Relaxed structures: Ti

Films of Ti with (0001) faces were cut to different thicknesses. Each has the bulk's composition, and bare surfaces. The in-plane lattice was held at the bulk's, and all atoms relaxed.

The (0001) surface of Ti (P63/mmc), 13.7 Å film, relaxed in PBEsol (GPAW):
6
Lattice="2.9004 0 0 -1.4502 2.5118 0 0 0 24.444" pbc="T T F"
Ti 0 1.675 6.585
Ti 1.45 0.837 8.727
Ti 0 1.675 11.087
Ti 1.45 0.837 13.357
Ti 0 1.675 15.717
Ti 1.45 0.837 17.859

The (0001) surface of Ti (P63/mmc), 18.3 Å film, relaxed in PBEsol (GPAW):
8
Lattice="2.9004 0 0 -1.4502 2.5118 0 0 0 29.0216" pbc="T T F"
Ti 0 1.675 6.574
Ti 1.45 0.837 8.715
Ti 0 1.675 11.074
Ti 1.45 0.837 13.363
Ti 0 1.675 15.659
Ti 1.45 0.837 17.948
Ti 0 1.675 20.306
Ti 1.45 0.837 22.448
